Computed properties of Sr2FeMoSe6 (Fm-3m)

This crystal was built from Sr2FeMoO6 (I4/mmm) by replacing O by Se.

We optimised the atoms and lattice with plane-wave PBEsol in VASP, keeping the symmetry. We then ran r2SCAN+rVV10 (VASP) on the result.

Computing times, on virtual CPUs of a shared Intel Xeon server
Method | k-points | One run
PBEsol (VASP) | 7×7×7 | 3.4 min on 4 CPUs
r2SCAN+rVV10 (VASP) | 7×7×7 | 13 min on 2 CPUs
One run is the wall time to compute the 10-atom cell from scratch, at fixed geometry with those k-points, plus any analysis of its bands, orbitals and charges, which differs between methods.

A machine-learned potential finds that this structure, once disturbed, distorts and gains at least 182 meV per atom. The density of states is a broadened average over interpolated bands, and can be 20% or more from the value at the Fermi level itself. The spins were started parallel, and another order may lie lower.

The crystal is cubic (Fm-3m). Its primitive cell in extended XYZ format, in Å:
10
Lattice="-3.4737 3.4737 4.9125 3.4737 -3.4737 4.9125 3.4737 3.4737 -4.9125" pbc="T T T"
Se 0 0 2.419
Se 0 0 7.406
Se 1.711 1.711 0
Se 1.763 -1.763 4.913
Se 1.763 1.763 4.913
Se -1.763 1.763 4.913
Fe 0 0 0
Sr 0 3.474 2.456
Sr 3.474 0 2.456
Mo 0 0 4.913

Property | PBEsol | r2SCAN+rVV10
Formation energy (eV/atom) | −0.711 | n/a
Spin moment per atom (μB) | 0.46 | 0.58
Volume per atom (Å³) | 23.71 | n/a
Density of states at E_F (states/eV per atom) | 0.90 | 0.70

It has no band gap in PBEsol, and the states at the Fermi level are mainly Se p, Fe d and Mo d.